Relaxed structures: Mg2Zn3O5

Biaxial strain was applied to Mg2Zn3O5 in the (11-20) plane. Positive strain is tensile. Indices refer to the conventional cell of the ordered crystal (R3m). On the cubic axes of the simpler crystal in which Mg and Zn aren't told apart, (11-20) is of the type {110}. The atoms and the rest of the lattice relaxed, so that the only stress is the imposed one.

Mg2Zn3O5 (R3m), -0.75% biaxial strain in the (11-20) plane, relaxed in PBEsol (VASP):
{"group": "Cm", "cell": {"a": 5.552, "b": 3.252, "c": 13.171, "beta": 98.08}, "sites": [["Mg", "2a", 0.2999, 0.5, 0.402], ["Mg", "2a", 0.3987, 0, 0.2012], ["O", "2a", 0.0514, 0.5, 0.6491], ["O", "2a", 0.1508, 0, 0.4485], ["O", "2a", 0.2505, 0.5, 0.2506], ["O", "2a", 0.3511, 0, 0.0502], ["O", "2a", 0.4508, 0.5, 0.849], ["Zn", "2a", 0.0988, 0.5, 0.8001], ["Zn", "2a", 0.1993, 0, 0.5993], ["Zn", "2a", 0.4987, 0.5, 0.9999]]}

Mg2Zn3O5 (R3m), -1.5% biaxial strain in the (11-20) plane, relaxed in PBEsol (VASP):
{"group": "Cm", "cell": {"a": 5.51, "b": 3.276, "c": 13.071, "beta": 98.08}, "sites": [["Mg", "2a", 0.2993, 0.5, 0.4023], ["Mg", "2a", 0.3969, 0, 0.2015], ["O", "2a", 0.0534, 0.5, 0.6488], ["O", "2a", 0.1522, 0, 0.4481], ["O", "2a", 0.2506, 0.5, 0.2503], ["O", "2a", 0.3517, 0, 0.0499], ["O", "2a", 0.4522, 0.5, 0.8487], ["Zn", "2a", 0.0978, 0.5, 0.8005], ["Zn", "2a", 0.199, 0, 0.5997], ["Zn", "2a", 0.497, 0.5, 0.0003]]}

Mg2Zn3O5 (R3m), -2.25% biaxial strain in the (11-20) plane, relaxed in PBEsol (VASP):
{"group": "Cm", "cell": {"a": 5.468, "b": 3.301, "c": 12.972, "beta": 98.08}, "sites": [["Mg", "2a", 0.299, 0.5, 0.4026], ["Mg", "2a", 0.395, 0, 0.2017], ["O", "2a", 0.0557, 0.5, 0.6484], ["O", "2a", 0.154, 0, 0.4477], ["O", "2a", 0.2507, 0.5, 0.2499], ["O", "2a", 0.3519, 0, 0.0495], ["O", "2a", 0.4535, 0.5, 0.8483], ["Zn", "2a", 0.0966, 0.5, 0.801], ["Zn", "2a", 0.1989, 0, 0.6002], ["Zn", "2a", 0.4948, 0.5, 0.0007]]}

Mg2Zn3O5 (R3m), -2.25% biaxial strain in the (11-20) plane, other dimensions held, relaxed in PBEsol (VASP):
{"group": "Cm", "cell": {"a": 5.468, "b": 3.23, "c": 12.972, "beta": 98.08}, "sites": [["Mg", "2a", 0.2999, 0.5, 0.402], ["Mg", "2a", 0.3975, 0, 0.2015], ["O", "2a", 0.053, 0.5, 0.6488], ["O", "2a", 0.152, 0, 0.4479], ["O", "2a", 0.2504, 0.5, 0.2503], ["O", "2a", 0.351, 0, 0.0503], ["O", "2a", 0.4518, 0.5, 0.849], ["Zn", "2a", 0.0982, 0.5, 0.8005], ["Zn", "2a", 0.1993, 0, 0.5994], ["Zn", "2a", 0.497, 0.5, 0.0004]]}
